Relaxed structures from a DFT study of Mo on Zr's site in ZrO2 (P42/nmc)

They can include metastable forms and reference structures, such as a clean host or a free molecule. Learned potentials proposed many of the starting structures, and made any amorphous part.

A periodic cell (MoO40Zr19, charge +2), relaxed in r2SCAN:
60
Lattice="3.6008 7.2017 -5.2272 3.6008 7.2017 5.2272 7.2017 -3.6008 -5.2272" pbc="T T T"
O 9.964 2.821 -8.088
O 8.066 4.446 -7.603
Zr 6.29 4.47 -6.594
Zr 9.872 4.48 -6.465
O 9.896 2.637 -5.456
O 6.316 2.763 -5.454
O 6.279 6.235 -5.545
O 13.454 9.939 -5.47
O 9.874 6.333 -5.433
O 8.01 0.909 -5.006
O 4.328 4.424 -5.033
O 8.197 4.491 -5.005
O 11.827 8.039 -4.986
O 8.018 8.116 -4.88
Zr 8.127 -0.868 -3.958
Zr 4.499 6.198 -3.99
Zr 8.078 6.265 -3.956
Zr 8.106 10.002 -3.989
Zr 4.537 2.673 -3.888
Zr 8.103 2.7 -3.923
Zr 11.603 6.303 -3.855
Zr 11.703 9.9 -3.923
O 2.686 2.614 -2.964
O 6.288 6.139 -2.938
O 9.844 9.776 -2.86
O 6.318 10.063 -2.942
O 6.378 -1.079 -2.812
O 9.894 2.604 -2.839
O 6.312 2.79 -2.839
O 9.828 6.476 -2.813
O 8.041 0.909 -2.39
O 4.471 4.469 -2.413
O 8.166 4.488 -2.39
O 11.743 8.153 -2.376
O 8.137 11.732 -2.413
O 4.567 0.871 -2.298
O 4.736 8.11 -2.217
O 7.87 8.094 -2.212
Zr 2.716 4.53 -1.367
Zr 6.326 4.469 -1.378
Zr 6.284 11.732 -1.381
Zr 2.703 0.901 -1.309
Zr 6.331 0.887 -1.251
Zr 9.874 4.512 -1.25
Mo 6.302 8.1 -1.31
Zr 9.934 8.121 -1.238
O 6.301 6.533 -0.399
O 6.316 9.668 -0.403
O 2.731 2.765 -0.32
O 6.358 2.661 -0.242
O 9.939 6.266 -0.207
O 4.678 4.575 0.194
O 7.981 4.56 0.243
O 0.989 0.882 0.344
O 4.346 8.116 0.321
O 8.27 8.085 0.325
Zr 4.466 6.324 1.339
Zr 8.204 6.298 1.373
O 6.318 6.384 2.265
O 4.438 8.127 2.928

A periodic cell (MoO40Zr19, atomic moments summing to 1.9 μB), relaxed in r2SCAN:
60
Lattice="3.6008 7.2017 -5.2272 3.6008 7.2017 5.2272 7.2017 -3.6008 -5.2272" pbc="T T T"
O 9.918 2.75 -8.115
O 8.092 4.479 -7.573
Zr 6.317 4.497 -6.543
Zr 9.932 4.499 -6.539
O 6.304 2.717 -5.499
O 9.907 2.681 -5.499
O 6.295 6.287 -5.494
O 9.908 6.316 -5.506
O 13.484 9.914 -5.499
O 8.076 0.897 -4.959
O 4.437 4.49 -4.953
O 8.13 4.502 -4.959
O 8.083 8.102 -4.955
O 11.756 8.085 -4.958
Zr 8.111 -0.9 -3.923
Zr 4.503 2.693 -3.925
Zr 8.102 2.699 -3.921
Zr 4.512 6.292 -3.916
Zr 8.095 6.297 -3.921
Zr 11.698 6.29 -3.927
Zr 8.093 9.907 -3.916
Zr 11.704 9.9 -3.924
O 6.314 -0.968 -2.892
O 2.7 2.678 -2.891
O 6.3 2.728 -2.886
O 9.907 2.67 -2.886
O 6.305 6.246 -2.866
O 9.893 6.365 -2.892
O 9.89 9.848 -2.888
O 6.301 9.955 -2.867
O 4.519 0.889 -2.352
O 8.085 0.902 -2.346
O 4.487 4.501 -2.338
O 8.124 4.498 -2.345
O 4.583 8.097 -2.334
O 8.026 8.106 -2.334
O 11.718 8.122 -2.346
O 8.121 11.701 -2.339
Zr 2.704 0.9 -1.31
Zr 6.306 0.912 -1.302
Zr 2.692 4.502 -1.316
Zr 6.305 4.525 -1.308
Zr 9.903 4.487 -1.3
Mo 6.304 8.1 -1.304
Zr 9.878 8.102 -1.311
Zr 6.304 11.677 -1.308
O 2.713 2.712 -0.267
O 6.327 2.686 -0.272
O 9.905 6.284 -0.279
O 6.307 6.376 -0.284
O 6.303 9.824 -0.284
O 4.456 8.099 0.249
O 8.152 8.101 0.248
O 0.922 0.895 0.273
O 4.567 4.508 0.274
O 8.05 4.515 0.27
Zr 4.502 6.305 1.303
Zr 8.111 6.309 1.3
O 6.306 6.321 2.337
O 4.488 8.111 2.878

A periodic cell (MoO40Zr19, charge -2), relaxed in r2SCAN:
60
Lattice="3.6008 7.2017 -5.2272 3.6008 7.2017 5.2272 7.2017 -3.6008 -5.2272" pbc="T T T"
O 9.882 2.652 -8.154
O 8.088 4.422 -7.557
Zr 9.956 4.522 -6.583
Zr 6.321 4.512 -6.477
O 6.367 2.679 -5.517
O 9.816 2.699 -5.541
O 9.819 6.331 -5.546
O 6.339 6.362 -5.536
O 13.512 9.917 -5.513
O 11.628 8.131 -4.979
O 8.106 8.151 -4.959
O 8.134 0.863 -4.922
O 4.649 4.537 -4.915
O 8.062 4.521 -4.935
Zr 8.099 2.712 -3.95
Zr 11.762 6.282 -4.002
Zr 8.118 -0.907 -3.894
Zr 4.487 2.751 -3.872
Zr 4.512 6.338 -3.905
Zr 8.094 6.343 -3.913
Zr 8.035 9.921 -3.877
Zr 11.653 9.922 -3.899
O 6.302 6.008 -2.988
O 6.305 -0.98 -2.919
O 6.312 2.736 -2.879
O 9.921 2.668 -2.922
O 9.912 6.328 -2.915
O 9.84 9.841 -2.884
O 2.681 2.671 -2.793
O 6.263 9.957 -2.78
O 4.513 0.899 -2.358
O 4.543 7.95 -2.401
O 7.967 8.031 -2.352
O 8.069 0.934 -2.345
O 4.443 4.438 -2.285
O 8.157 4.452 -2.313
O 11.664 8.114 -2.342
O 8.113 11.702 -2.302
Zr 9.758 8.095 -1.367
Zr 2.713 0.945 -1.311
Zr 6.3 0.968 -1.268
Zr 2.62 4.512 -1.297
Zr 9.932 4.513 -1.328
Zr 6.305 4.58 -1.327
Zr 6.276 11.735 -1.33
Mo 6.165 8.296 -1.077
O 6.284 2.745 -0.263
O 9.869 6.302 -0.302
O 6.276 6.366 -0.284
O 2.71 2.702 -0.198
O 6.417 10.116 -0.073
O 0.9 0.927 0.23
O 4.307 8.077 0.23
O 4.481 4.517 0.313
O 8.065 4.521 0.289
O 8.157 8.153 0.262
Zr 4.536 6.308 1.294
Zr 8.091 6.35 1.257
O 6.322 6.281 2.328
O 4.517 8.079 2.844

A periodic cell (MoO40Zr19, charge -1, atomic moments summing to 0.9 μB), relaxed in r2SCAN:
60
Lattice="3.6008 7.2017 -5.2272 3.6008 7.2017 5.2272 7.2017 -3.6008 -5.2272" pbc="T T T"
O 9.907 2.712 -8.122
O 8.101 4.49 -7.567
Zr 9.939 4.509 -6.561
Zr 6.324 4.503 -6.528
O 6.313 2.705 -5.517
O 9.896 2.694 -5.517
O 6.301 6.303 -5.479
O 9.902 6.317 -5.529
O 13.495 9.904 -5.505
O 8.09 8.104 -4.983
O 11.717 8.097 -4.95
O 8.104 0.893 -4.943
O 4.49 4.498 -4.935
O 8.102 4.505 -4.942
Zr 8.115 -0.915 -3.912
Zr 4.49 2.688 -3.934
Zr 8.103 2.699 -3.922
Zr 4.517 6.314 -3.903
Zr 8.093 6.312 -3.91
Zr 11.72 6.286 -3.942
Zr 8.09 9.885 -3.903
Zr 11.705 9.9 -3.922
O 6.305 -0.916 -2.91
O 2.699 2.684 -2.862
O 6.298 2.699 -2.902
O 9.909 2.7 -2.902
O 6.304 6.221 -2.857
O 9.903 6.311 -2.91
O 9.901 9.887 -2.895
O 6.302 9.979 -2.858
O 4.502 0.896 -2.367
O 4.514 8.096 -2.403
O 8.095 8.104 -2.402
O 8.099 0.909 -2.328
O 4.486 4.496 -2.315
O 8.11 4.491 -2.328
O 11.709 8.111 -2.34
O 8.122 11.705 -2.316
Zr 2.704 0.899 -1.31
Zr 6.301 0.918 -1.316
Zr 2.684 4.498 -1.301
Zr 6.295 4.533 -1.286
Zr 9.907 4.481 -1.316
Mo 6.304 8.101 -1.307
Zr 9.871 8.093 -1.332
Zr 6.312 11.669 -1.285
O 2.706 2.697 -0.251
O 6.314 2.696 -0.277
O 9.908 6.283 -0.302
O 6.309 6.309 -0.215
O 6.3 9.892 -0.215
O 0.915 0.895 0.244
O 4.425 8.099 0.24
O 8.182 8.101 0.24
O 4.515 4.501 0.292
O 8.091 4.502 0.277
Zr 4.516 6.31 1.294
Zr 8.09 6.313 1.285
O 6.307 6.313 2.365
O 4.506 8.103 2.861

A periodic cell (MoO40Zr19, charge +1, atomic moments summing to 0.9 μB), relaxed in r2SCAN:
60
Lattice="3.6008 7.2017 -5.2272 3.6008 7.2017 5.2272 7.2017 -3.6008 -5.2272" pbc="T T T"
O 9.942 2.807 -8.1
O 8.074 4.466 -7.591
Zr 6.303 4.487 -6.57
Zr 9.9 4.497 -6.492
O 9.901 2.658 -5.473
O 6.316 2.754 -5.474
O 6.296 6.259 -5.53
O 9.884 6.342 -5.464
O 13.465 9.937 -5.479
O 8.027 0.908 -4.984
O 4.375 4.465 -5
O 8.186 4.5 -4.984
O 11.813 8.062 -4.972
O 8.032 8.119 -4.909
Zr 4.505 6.248 -3.953
Zr 8.101 9.966 -3.956
Zr 8.124 -0.877 -3.947
Zr 4.52 2.689 -3.905
Zr 8.103 2.705 -3.92
Zr 8.09 6.285 -3.946
Zr 11.64 6.306 -3.88
Zr 11.705 9.906 -3.922
O 2.691 2.632 -2.932
O 9.904 2.625 -2.86
O 6.306 2.782 -2.86
O 6.3 6.162 -2.93
O 9.865 9.801 -2.873
O 6.309 10.034 -2.922
O 6.355 -1.036 -2.845
O 9.858 6.439 -2.843
O 8.058 0.915 -2.37
O 4.468 4.486 -2.381
O 8.154 4.494 -2.37
O 11.737 8.146 -2.363
O 8.14 11.726 -2.383
O 4.553 0.886 -2.313
O 4.663 8.091 -2.244
O 7.947 8.107 -2.24
Zr 6.313 4.5 -1.354
Zr 6.297 11.713 -1.354
Zr 2.706 0.905 -1.31
Zr 6.324 0.907 -1.274
Zr 2.703 4.525 -1.342
Zr 9.887 4.501 -1.275
Mo 6.304 8.108 -1.313
Zr 9.91 8.115 -1.261
O 6.285 6.467 -0.378
O 6.338 9.744 -0.376
O 6.348 2.672 -0.251
O 2.716 2.752 -0.301
O 9.931 6.268 -0.237
O 4.636 4.548 0.226
O 0.976 0.891 0.314
O 7.998 4.548 0.255
O 4.373 8.122 0.306
O 8.249 8.093 0.313
Zr 4.489 6.324 1.322
Zr 8.17 6.305 1.344
O 6.318 6.375 2.292
O 4.457 8.118 2.911

A periodic cell (MoO40Zr19, charge +1, atomic moments summing to 0.9 μB), relaxed in r2SCAN:
60
Lattice="3.6008 7.2017 -5.2272 3.6008 7.2017 5.2272 7.2017 -3.6008 -5.2272" pbc="T T T"
O 9.97 2.801 -8.085
O 8.089 4.443 -7.574
Zr 6.331 4.459 -6.538
Zr 9.935 4.474 -6.497
O 9.891 2.648 -5.456
O 6.313 2.71 -5.457
O 6.276 6.244 -5.518
O 13.484 9.907 -5.467
O 9.917 6.294 -5.449
O 8.042 0.877 -4.969
O 4.377 4.421 -4.991
O 8.16 4.485 -4.972
O 8.056 8.084 -4.9
O 11.776 8.064 -4.946
Zr 4.51 6.209 -3.967
Zr 8.121 9.946 -3.966
Zr 8.146 -0.908 -3.9
Zr 4.537 2.671 -3.864
Zr 8.114 2.679 -3.924
Zr 8.082 6.265 -3.903
Zr 11.661 6.282 -3.891
Zr 11.72 9.887 -3.9
O 2.692 2.601 -2.924
O 6.278 6.112 -2.925
O 9.865 9.775 -2.855
O 6.351 10.096 -2.944
O 6.347 -1.043 -2.834
O 9.902 2.605 -2.845
O 6.324 2.772 -2.85
O 9.878 6.416 -2.838
O 4.461 4.439 -2.363
O 8.17 11.74 -2.36
O 4.571 0.888 -2.311
O 8.06 0.895 -2.347
O 8.167 4.486 -2.349
O 11.745 8.134 -2.344
O 7.929 8.02 -2.228
O 4.706 8.184 -2.214
Zr 6.321 4.467 -1.354
Zr 6.316 11.696 -1.36
Zr 2.718 0.88 -1.312
Zr 2.706 4.504 -1.308
Zr 9.906 8.088 -1.272
Zr 6.337 0.873 -1.244
Zr 9.895 4.491 -1.242
Mo 6.323 8.077 -1.201
O 6.232 9.756 -0.364
O 2.734 2.718 -0.296
O 6.36 6.408 -0.348
O 6.323 2.66 -0.243
O 9.893 6.272 -0.219
O 4.624 4.539 0.237
O 0.951 0.878 0.335
O 8.021 4.506 0.278
O 4.436 8.065 0.311
O 8.143 8.101 0.293
Zr 8.167 6.287 1.339
Zr 4.493 6.289 1.368
O 6.333 6.377 2.31
O 4.458 8.092 2.927

A periodic cell (MoO40Zr19, charge -2), relaxed in r2SCAN:
60
Lattice="3.6008 7.2017 -5.2272 3.6008 7.2017 5.2272 7.2017 -3.6008 -5.2272" pbc="T T T"
O 10.033 2.682 -8.129
O 8.289 4.549 -7.65
Zr 6.447 4.5 -6.659
Zr 10.044 4.634 -6.426
O 6.58 2.689 -5.786
O 9.788 2.713 -5.59
O 6.282 6.229 -5.472
O 9.998 6.488 -5.479
O 13.61 9.935 -5.497
O 8.144 0.826 -4.991
O 4.51 4.348 -5.021
O 8.183 4.644 -5.005
O 8.049 8.109 -5.045
O 11.825 8.206 -5.002
O 4.813 8.063 -4.713
Zr 8.1 2.789 -4.097
Zr 8.2 9.943 -4.057
Zr 4.539 6.155 -4.043
Zr 11.672 6.411 -3.997
Zr 4.374 2.598 -3.908
Zr 11.861 9.975 -3.93
Zr 8.218 -0.924 -3.823
Zr 8.045 6.465 -3.758
O 6.297 2.392 -3.202
O 10.016 10.322 -3.198
O 6.348 -0.853 -2.871
O 9.827 2.732 -2.934
O 6.476 9.957 -2.86
O 2.603 2.644 -2.842
O 9.925 6.209 -2.777
O 6.186 6.27 -2.799
O 7.949 4.397 -2.452
O 8.47 8.359 -2.549
O 4.454 0.884 -2.421
O 4.52 4.347 -2.409
O 11.69 8.18 -2.436
O 8.187 0.798 -2.334
O 8.134 11.847 -2.336
O 4.668 8.292 -2.088
Zr 6.324 0.982 -1.462
Mo 6.621 8.004 -1.54
Zr 9.753 4.422 -1.445
Zr 2.711 4.531 -1.332
Zr 6.367 11.564 -1.309
Zr 2.693 0.877 -1.208
Zr 6.25 4.766 -1.222
Zr 10.004 7.912 -1.204
O 6.187 2.762 -0.514
O 2.78 2.747 -0.272
O 10.063 6.115 -0.185
O 6.279 9.776 -0.221
O 6.17 6.505 -0.133
O 8.052 4.553 0.142
O 8.276 8.058 0.134
O 4.491 4.623 0.216
O 4.128 8.146 0.552
Zr 8.172 6.307 1.312
Zr 4.539 6.35 1.422
O 6.403 6.262 2.374
O 4.498 7.891 3.099

A periodic cell (MoO40Zr19, charge -2), relaxed in r2SCAN:
60
Lattice="3.6008 7.2017 -5.2272 3.6008 7.2017 5.2272 7.2017 -3.6008 -5.2272" pbc="T T T"
O 9.938 2.637 -8.117
O 8.212 4.542 -7.573
Zr 6.398 4.538 -6.577
Zr 9.987 4.593 -6.45
O 6.334 2.741 -5.607
O 9.743 2.706 -5.561
O 9.972 6.418 -5.489
O 13.494 9.915 -5.502
O 6.197 6.314 -5.443
O 8.028 8.13 -5.024
O 8.045 0.889 -4.93
O 4.378 4.451 -4.883
O 8.078 4.64 -4.947
O 11.807 8.106 -4.921
Zr 8.085 2.82 -3.997
Zr 4.456 6.321 -3.994
Zr 8.153 9.928 -3.975
Zr 8.163 -0.876 -3.851
Zr 4.418 2.64 -3.923
Zr 11.63 6.292 -3.931
Zr 11.749 9.917 -3.927
Zr 7.966 6.494 -3.686
O 6.292 2.486 -3.036
O 9.957 10.248 -3.044
O 6.32 -0.881 -2.861
O 2.607 2.653 -2.875
O 9.837 2.771 -2.923
O 6.384 9.942 -2.872
O 6.122 6.084 -2.797
O 9.867 6.251 -2.781
O 8.359 8.375 -2.474
O 4.452 0.884 -2.388
O 11.64 8.169 -2.357
O 8.146 0.809 -2.293
O 4.468 4.25 -2.254
O 8.001 4.417 -2.345
O 4.581 8.11 -2.279
O 8.089 11.834 -2.26
Mo 6.516 7.915 -1.587
Zr 6.296 0.943 -1.395
Zr 9.818 4.448 -1.355
Zr 2.684 0.909 -1.251
Zr 2.667 4.523 -1.322
Zr 6.24 4.639 -1.206
Zr 9.936 7.999 -1.179
Zr 6.323 11.535 -1.233
O 2.668 2.735 -0.252
O 6.278 2.698 -0.344
O 6.31 9.724 -0.278
O 9.946 6.212 -0.199
O 6.172 6.416 -0.169
O 8.041 4.541 0.239
O 8.198 8.039 0.19
O 0.934 0.922 0.335
O 4.464 4.573 0.294
O 4.181 8.093 0.435
Zr 8.127 6.309 1.322
Zr 4.508 6.325 1.414
O 6.344 6.279 2.394
O 4.487 8.024 2.973

A periodic cell (MoO96Zr47, charge +2), relaxed in r2SCAN:
144
Lattice="0 -7.2017 10.4544 7.2017 -10.8025 0 7.2017 10.8025 0" pbc="T T T"
O 8.109 -6.271 0.235
O 4.498 -2.738 0.244
O 4.495 4.535 0.233
O 8.112 8.062 0.241
O 4.519 -6.335 0.275
O 8.079 -2.681 0.281
O 11.725 -2.68 0.279
O 8.075 0.897 0.272
O 11.731 0.893 0.27
O 8.089 4.467 0.274
O 0.952 0.897 0.351
O 4.458 0.902 0.351
Zr 8.123 -8.039 1.262
Zr 4.517 -4.534 1.298
Zr 8.086 -4.481 1.287
Zr 11.718 -4.478 1.291
Zr 0.915 -0.969 1.265
Zr 4.483 -0.963 1.268
Zr 8.072 -0.888 1.325
Zr 11.725 -0.888 1.325
Zr 8.086 2.672 1.33
Zr 11.73 2.673 1.33
Zr 4.489 2.771 1.258
Zr 8.095 6.266 1.301
O 9.907 -7.988 2.301
O 6.305 -4.505 2.35
O 9.898 -4.513 2.341
O 2.698 -1.019 2.308
O 9.901 -0.9 2.329
O 9.907 2.693 2.344
O 6.302 6.298 2.342
O 6.365 -8.236 2.372
O 2.709 -4.5 2.358
O 6.242 -0.774 2.377
O 13.561 -0.803 2.375
O 6.245 2.595 2.372
O 4.528 -6.347 2.882
O 8.076 -6.292 2.858
O 0.877 -2.736 2.86
O 4.532 -2.72 2.856
O 8.079 -2.661 2.879
O 11.72 -2.673 2.878
O 8.114 0.906 2.894
O 11.694 0.89 2.894
O 4.527 4.524 2.861
O 8.088 4.466 2.882
O 8.327 -9.905 3.024
O 4.279 0.892 3.024
Zr 2.709 -6.327 3.93
Zr 6.309 -6.298 3.926
Zr 9.907 -6.258 3.853
Zr 2.701 -2.755 3.854
Zr 6.3 -2.713 3.924
Zr 9.897 -2.684 3.92
Zr 13.5 -2.711 3.916
Mo 2.702 0.894 3.927
Zr 9.903 0.898 3.909
Zr 6.307 4.503 3.919
Zr 6.262 -9.904 3.99
Zr 6.343 0.896 3.991
O 9.911 -8.322 4.822
O 2.702 -0.688 4.829
O 2.711 -4.52 4.93
O 9.896 -4.49 4.925
O 6.291 -11.746 4.986
O 6.284 -8.072 4.984
O 6.305 -4.506 4.969
O 13.505 -4.505 4.969
O 6.325 -0.939 4.983
O 9.9 -0.887 4.968
O 6.316 2.738 4.986
O 9.908 2.678 4.972
O 4.557 -9.909 5.481
O 7.988 -9.902 5.539
O 8.196 -6.352 5.474
O 11.592 -6.351 5.473
O 4.48 -6.294 5.512
O 1.015 -2.658 5.466
O 4.412 -2.66 5.466
O 8.126 -2.718 5.498
O 11.682 -2.719 5.494
O 4.625 0.896 5.54
O 8.05 0.901 5.48
O 8.128 4.511 5.508
Zr 4.484 -8.095 6.541
Zr 0.914 -4.48 6.528
Zr 4.49 -4.482 6.532
Zr 8.114 -4.524 6.527
Zr 11.696 -4.526 6.526
Zr 8.121 -0.916 6.53
Zr 11.692 -0.922 6.532
Zr 8.118 2.713 6.542
Zr 8.041 -11.697 6.571
Zr 8.035 -8.113 6.582
Zr 11.768 -8.116 6.576
Zr 4.571 -0.898 6.575
O 9.905 -11.689 7.492
O 9.903 -8.133 7.493
O 6.275 -11.715 7.6
O 2.701 -8.093 7.572
O 6.272 -8.098 7.609
O 2.702 -4.47 7.554
O 6.306 -4.505 7.564
O 9.905 -4.543 7.564
O 13.503 -4.507 7.561
O 6.335 -0.912 7.603
O 9.906 -0.912 7.575
O 6.33 2.702 7.605
O 8.087 -13.488 8.088
O 4.493 -9.909 8.092
O 8.083 -9.907 8.132
O 0.909 -6.286 8.14
O 4.494 -6.285 8.141
O 8.088 -6.327 8.113
O 11.719 -6.326 8.111
O 4.52 -2.685 8.088
O 8.118 -2.727 8.104
O 11.693 -2.728 8.105
O 4.522 0.894 8.131
O 8.113 0.894 8.091
Zr 6.288 -13.513 9.142
Zr 2.702 -9.941 9.13
Zr 9.904 -9.88 9.133
Zr 9.904 -6.302 9.137
Zr 2.703 -2.676 9.107
Zr 6.322 -2.707 9.143
Zr 6.277 -9.909 9.163
Zr 2.702 -6.306 9.172
Zr 6.293 -6.302 9.167
Zr 13.512 -6.303 9.163
Zr 9.904 -2.732 9.155
Zr 6.329 0.892 9.162
O 6.335 -15.304 10.195
O 6.295 -11.713 10.197
O 9.901 -11.677 10.153
O 2.705 -8.132 10.164
O 6.265 -8.109 10.208
O 9.902 -8.094 10.163
O 13.547 -8.108 10.205
O 2.702 -4.471 10.151
O 6.269 -4.499 10.195
O 9.907 -4.527 10.194
O 6.312 -0.909 10.198
O 9.906 -0.937 10.192

A periodic cell (MoO96Zr47, atomic moments summing to 1.9 μB), relaxed in r2SCAN:
144
Lattice="0 -7.2017 10.4544 7.2017 -10.8025 0 7.2017 10.8025 0" pbc="T T T"
O 4.503 -6.307 0.275
O 8.104 -6.3 0.272
O 4.498 -2.703 0.273
O 8.1 -2.696 0.269
O 11.704 -2.697 0.269
O 0.9 0.901 0.279
O 4.501 0.899 0.279
O 8.101 0.9 0.27
O 11.704 0.899 0.27
O 4.497 4.502 0.272
O 8.1 4.495 0.275
O 8.105 8.1 0.274
Zr 8.112 -8.101 1.31
Zr 4.502 -4.506 1.307
Zr 8.1 -4.498 1.304
Zr 11.704 -4.499 1.304
Zr 0.911 -0.9 1.311
Zr 4.491 -0.902 1.311
Zr 8.096 -0.895 1.31
Zr 11.708 -0.895 1.309
Zr 4.491 2.7 1.31
Zr 8.098 2.692 1.312
Zr 11.708 2.692 1.312
Zr 8.101 6.297 1.307
O 6.317 -8.129 2.345
O 2.701 -4.5 2.343
O 6.302 -4.502 2.341
O 9.902 -4.503 2.338
O 6.287 -0.874 2.345
O 9.902 -0.897 2.336
O 13.518 -0.874 2.344
O 6.287 2.674 2.345
O 9.903 2.696 2.34
O 6.301 6.301 2.341
O 9.902 -8.064 2.361
O 2.702 -0.938 2.362
O 8.167 -9.903 2.892
O 4.505 -6.311 2.885
O 8.095 -6.293 2.885
O 0.894 -2.708 2.886
O 4.508 -2.71 2.887
O 8.098 -2.692 2.882
O 11.706 -2.693 2.881
O 4.437 0.9 2.891
O 8.099 0.899 2.891
O 11.706 0.899 2.89
O 4.508 4.508 2.885
O 8.098 4.492 2.885
Zr 6.325 -9.902 3.925
Zr 2.701 -6.298 3.925
Zr 6.301 -6.302 3.921
Zr 9.902 -6.328 3.914
Zr 2.701 -2.676 3.915
Zr 6.302 -2.702 3.921
Zr 9.902 -2.705 3.922
Zr 13.503 -2.701 3.92
Mo 2.701 0.899 3.924
Zr 6.278 0.9 3.925
Zr 9.903 0.9 3.916
Zr 6.302 4.501 3.921
O 9.902 -4.506 4.947
O 6.293 -11.711 4.955
O 9.903 -8.167 4.95
O 6.294 -8.096 4.956
O 2.701 -4.497 4.951
O 6.301 -4.502 4.96
O 13.504 -4.502 4.959
O 6.309 -0.908 4.956
O 9.902 -0.901 4.955
O 2.701 -0.838 4.952
O 6.312 2.707 4.956
O 9.903 2.699 4.958
O 4.506 -9.903 5.501
O 8.067 -9.903 5.478
O 4.495 -6.298 5.502
O 8.126 -6.316 5.495
O 11.679 -6.316 5.496
O 0.924 -2.687 5.496
O 4.477 -2.688 5.496
O 8.107 -2.706 5.498
O 11.698 -2.706 5.498
O 4.537 0.899 5.478
O 8.096 0.9 5.501
O 8.107 4.505 5.502
Zr 8.099 -11.694 6.531
Zr 4.498 -8.102 6.534
Zr 8.1 -8.113 6.53
Zr 11.706 -8.113 6.53
Zr 0.905 -4.495 6.533
Zr 4.495 -4.496 6.533
Zr 8.106 -4.508 6.531
Zr 11.699 -4.508 6.53
Zr 4.502 -0.891 6.531
Zr 8.104 -0.903 6.532
Zr 11.7 -0.903 6.532
Zr 8.105 2.7 6.534
O 6.299 -11.702 7.567
O 9.902 -11.705 7.562
O 2.701 -8.102 7.575
O 6.3 -8.104 7.567
O 9.903 -8.101 7.56
O 2.701 -4.5 7.574
O 6.301 -4.502 7.564
O 9.903 -4.503 7.568
O 13.504 -4.502 7.564
O 6.303 -0.899 7.567
O 9.902 -0.902 7.57
O 6.305 2.699 7.568
O 8.1 -13.503 8.113
O 4.499 -9.904 8.115
O 8.101 -9.902 8.102
O 0.902 -6.299 8.118
O 4.499 -6.3 8.118
O 8.1 -6.301 8.112
O 11.705 -6.303 8.111
O 4.502 -2.702 8.114
O 8.103 -2.705 8.113
O 11.701 -2.705 8.113
O 4.501 0.9 8.102
O 8.104 0.899 8.115
Zr 6.3 -13.506 9.147
Zr 6.299 -9.902 9.148
Zr 9.902 -9.898 9.144
Zr 6.301 -6.301 9.149
Zr 9.903 -6.301 9.143
Zr 13.504 -6.301 9.149
Zr 2.701 -2.698 9.145
Zr 6.303 -2.703 9.147
Zr 9.902 -2.705 9.149
Zr 6.304 0.901 9.148
Zr 2.701 -9.906 9.15
Zr 2.701 -6.302 9.153
O 6.304 -15.304 10.183
O 6.3 -11.703 10.181
O 9.902 -11.698 10.176
O 2.701 -8.103 10.194
O 6.299 -8.103 10.182
O 9.902 -8.1 10.178
O 13.505 -8.103 10.182
O 2.701 -4.501 10.192
O 6.301 -4.502 10.182
O 9.903 -4.505 10.184
O 6.303 -0.901 10.181
O 9.903 -0.905 10.184
